Crystal record: CdSn4S2Se3 (R3m)

CdSn4S2Se3 was modelled from CdZn4S2Se3 (R3m; itself made from CdZn4Se5 by substitution) by replacing Zn by Mg, then replacing Mg by Sn.

We optimised the atoms and lattice with plane-wave r2SCAN in our DFT code, keeping the symmetry. We then ran the hybrid HSE06 (VASP) on the result. For comparison we relaxed it with PBEsol (our DFT code).

Computing times, on virtual CPUs of a shared AMD EPYC server
Method | k-points | One run
r2SCAN (our DFT code) | 6×6×6 | 1.8 min on 1 CPU
PBEsol (our DFT code) | 6×6×6 | 56 s on 1 CPU
HSE06 (VASP) | 4×4×4 | not given
r2SCAN50 (our DFT code) | 4×4×4 | 2.8 min on 6 CPUs
One run is the wall time to compute the 10-atom cell from scratch, at fixed geometry with those k-points, plus any analysis of its bands, orbitals and charges, which differs between methods. Semilocal runs correct the energies, forces and stresses of r2SCAN50 (our DFT code) for a coarse k-mesh, and a single run's time leaves them out.

The cell's proportions changed by 47% as it relaxed. A machine-learned potential finds that this structure, once disturbed, distorts and gains at least 83 meV per atom. The formation energy's elemental references include the S8 molecule.

data_CdSn4S2Se3
_symmetry_space_group_name_H-M 'R3m'
_symmetry_Int_Tables_number 160
_cell_length_a 3.98
_cell_length_b 3.98
_cell_length_c 76.535
_cell_angle_alpha 90
_cell_angle_beta 90
_cell_angle_gamma 120
loop_
_atom_site_label
_atom_site_fract_x
_atom_site_fract_y
_atom_site_fract_z
S1 0 0 0.1494
S2 0 0 0.3418
Sn1 0 0 0.6064
Sn2 0 0 0.2011
Sn3 0 0 0.7984
Sn4 0 0 0.3934
Se1 0 0 0.9595
Se2 0 0 0.5542
Se3 0 0 0.7466
Cd1 0 0 0.9991

Method | Band gap (eV) | Formation energy (eV/atom) | Volume per atom (Å³) | Harmonic-mean electron mass (m_e)
r2SCAN | 0.49 | −0.376 | 35.00 | 0.942
HSE06 | 0.96 | n/a | n/a | n/a
PBEsol | 0.16 | −0.298 | 32.21 | n/a

In r2SCAN the gap is indirect; the valence edge is mainly S p; the conduction edge is mainly Sn p and Se p. r2SCAN50 typically makes a semiconductor's gap 2.2 eV too wide. The hybrid r2SCAN50 in our DFT code disagrees on the band gap, giving 2.94 eV.

At 0 K, r2SCAN finds a vibration that is very soft or unstable.